Crystal record: Ag9InBi2 (P-6m2)

Ag9InBi2 was modelled from Ag9InSn2 (P-6m2; itself made from Ag3Sn by substitution) by replacing Sn by Bi.

We optimised the atoms and lattice with plane-wave PBE in VASP, keeping the symmetry. For comparison we relaxed it with the machine-learned potential PET-OMAD-S.

Computing times, on virtual CPUs of a shared server
Method | k-points | One run
PBE (VASP) | 12×12×1 | 5.5 min on 1 CPU
PET-OMAD-S | n/a | under 1 s on 1 CPU
One run is the wall time to compute the 12-atom cell from scratch, at fixed geometry with those k-points, plus any analysis of its bands, orbitals and charges, which differs between methods.

A machine-learned potential finds that this structure, once disturbed, distorts and gains at least 50 meV per atom. The density of states is a broadened average over interpolated bands, and can be 20% or more from the value at the Fermi level itself.

The crystal is hexagonal (P-6m2). Its primitive cell in extended XYZ format, in Å:
12
Lattice="0 -2.7761 1.6028 0 2.7761 1.6028 -28.4891 0 0" pbc="T T T"
Ag -4.578 0 0
Ag -2.349 -0.925 1.603
Ag -6.785 -0.925 1.603
Ag -14.245 0 0
Ag -12.041 -0.925 1.603
Ag -16.448 -0.925 1.603
Ag -23.911 0 0
Ag -21.704 -0.925 1.603
Ag -26.14 -0.925 1.603
In 0 0 0
Bi -9.414 0 0
Bi -19.075 0 0

Method | Formation energy (eV/atom) | Volume per atom (Å³) | Bulk modulus (GPa) | Density of states within 0.4 eV of E_F (states/eV per atom)
PBE | 0.122 | 21.13 | n/a | 0.32
PET-OMAD-S | 0.142 | 19.69 | 84 | n/a

It has no band gap in PBE.

At 0 K, PET-OMAD-S finds a vibration that is very soft or unstable. In PBE it is unstable against its elements.